Relaxed structures: B2NSb

Biaxial strain was applied to B2NSb in the (0001) plane. Positive strain is tensile. The atoms and the rest of the lattice relaxed, so that the only stress is the imposed one.

B2NSb (P3m1), -1% biaxial strain in the (0001) plane, relaxed in PBE (Quantum ESPRESSO):
{"group": "P3m1", "cell": {"a": 3.196, "c": 5.424}, "sites": [["B", "1b", "1/3", "2/3", 0.7002], ["B", "1c", "2/3", "1/3", 0.0715], ["N", "1b", "1/3", "2/3", 0.9848], ["Sb", "1c", "2/3", "1/3", 0.4935]]}

B2NSb (P3m1), +1% biaxial strain in the (0001) plane, relaxed in PBE (Quantum ESPRESSO):
{"group": "P3m1", "cell": {"a": 3.261, "c": 5.385}, "sites": [["B", "1b", "1/3", "2/3", 0.6972], ["B", "1c", "2/3", "1/3", 0.0728], ["N", "1b", "1/3", "2/3", 0.9839], ["Sb", "1c", "2/3", "1/3", 0.4961]]}

B2NSb (P3m1), +2% biaxial strain in the (0001) plane, relaxed in PBE (Quantum ESPRESSO):
{"group": "P3m1", "cell": {"a": 3.293, "c": 5.37}, "sites": [["B", "1b", "1/3", "2/3", 0.6959], ["B", "1c", "2/3", "1/3", 0.0734], ["N", "1b", "1/3", "2/3", 0.9835], ["Sb", "1c", "2/3", "1/3", 0.4972]]}

B2NSb (P3m1), +2% biaxial strain in the (0001) plane, other dimensions held, relaxed in PBE (Quantum ESPRESSO):
{"group": "P3m1", "cell": {"a": 3.293, "c": 5.401}, "sites": [["B", "1b", "1/3", "2/3", 0.6964], ["B", "1c", "2/3", "1/3", 0.0734], ["N", "1b", "1/3", "2/3", 0.9829], ["Sb", "1c", "2/3", "1/3", 0.4973]]}
